Relaxed structures: InGaPSb

The amount of Hf in InGaPSb was varied, by putting it in place of one In atom in cells of 32 and 16 atoms. In each cell the atoms and the lattice relaxed.

InGaPSb (Pmm2), relaxed in PBE (VASP):
{"group": "Pmm2", "cell": {"a": 4.254, "b": 4.316, "c": 6.124}, "sites": [["Ga", "1d", 0.5, 0.5, 0.4763], ["In", "1a", 0, 0, 0.0275], ["P", "1b", 0, 0.5, 0.2665], ["Sb", "1c", 0.5, 0, 0.7297]]}

Hf substituting for In in InGaPSb (Pmm2), 12.5% Hf, relaxed in PBE (VASP):
{"group": "Fmm2", "cell": {"a": 17.079, "b": 17.237, "c": 12.264}, "sites": [["Ga", "16e", 0.1247, 0.1254, 0.7352], ["Ga", "16e", 0.1268, 0.125, 0.238], ["Hf", "4a", 0, 0, 0.0283], ["In", "4a", 0, 0, 0.512], ["In", "8b", 0.25, 0.25, 0.0141], ["In", "8c", 0, 0.2485, 0.5109], ["In", "8d", 0.2447, 0, 0.0128], ["P", "8c", 0, 0.1245, 0.6327], ["P", "8c", 0, 0.1268, 0.134], ["P", "16e", 0.25, 0.1246, 0.1334], ["Sb", "8d", 0.1146, 0, 0.8663], ["Sb", "8d", 0.1277, 0, 0.3663], ["Sb", "16e", 0.1256, 0.2495, 0.8648]]}

Hf substituting for In in InGaPSb (Pmm2), 25% Hf, relaxed in PBE (VASP):
16
Lattice="0 -8.5035 0 -4.3106 -4.2517 -6.1254 4.3106 4.2517 -6.1254" pbc="T T T"
Sb 0 -6.517 -10.624
Sb 0 -1.987 -10.624
Ga -2.159 -10.591 -9.017
Ga -2.159 -6.415 -9.017
Ga 2.159 -2.088 -9.017
Ga 2.159 2.088 -9.017
P -2.125 -4.252 -7.78
P 2.125 -4.252 -7.78
P -2.156 -8.503 -7.732
P 2.156 0 -7.732
In 0 0 -6.282
In 0 -4.252 -6.248
Sb 0 -6.388 -4.456
Sb 0 -2.115 -4.456
Hf 0 0 -0.356
In 0 -4.252 -0.116

Hf substituting for In in InGaPSb (Pmm2), 25% Hf, relaxed in r2SCAN (VASP):
16
Lattice="0 -8.4196 0 -4.262 -4.2098 -6.0619 4.262 4.2098 -6.0619" pbc="T T T"
Sb 0 -6.443 -10.508
Sb 0 -1.977 -10.508
Ga -2.132 -10.486 -8.927
Ga -2.132 -6.354 -8.927
Ga 2.132 -2.066 -8.927
Ga 2.132 2.066 -8.927
P -2.132 -8.42 -7.652
P -2.096 -4.21 -7.707
P 2.096 -4.21 -7.707
P 2.132 0 -7.652
In 0 -4.21 -6.189
In 0 0 -6.208
Sb 0 -6.318 -4.408
Sb 0 -2.102 -4.408
Hf 0 0 -0.344
In 0 -4.21 -0.112
